Relaxed structures: AlPO4

Films of AlPO4 with (001) faces were cut to different thicknesses. Each has the bulk's composition, and bare surfaces. The in-plane lattice was held at the bulk's, and all atoms relaxed.

AlPO4 (P21), relaxed in PBE (GPAW):
{"group": "P2_1", "cell": {"a": 5.081, "b": 8.501, "c": 5.16, "beta": 119.5}, "sites": [["Al", "2a", 0.4133, 0.9329, 0.671], ["O", "2a", 0.081, 0.0427, 0.5615], ["O", "2a", 0.3068, 0.5021, 0.9784], ["O", "2a", 0.3504, 0.7322, 0.6908], ["O", "2a", 0.4531, 0.4552, 0.5837], ["P", "2a", 0.2583, 0.5583, 0.6723]]}

The (001) surface of AlPO4 (P21), 4.5 Å film, relaxed in PBE (GPAW):
12
Lattice="5.0851 0 0 0 8.509 0 0 0 17.2862" pbc="T T F"
O 3.663 8.147 7.428
O 3.971 4.67 7.588
O 2.668 1.983 7.871
P 2.788 0.526 8.383
Al 2.778 3.612 8.484
O 1.36 8.488 8.567
O 1.179 4.234 8.72
Al 4.846 7.867 8.803
P 4.836 4.781 8.904
O 4.956 6.237 9.416
O 3.653 0.416 9.698
O 3.961 3.893 9.858
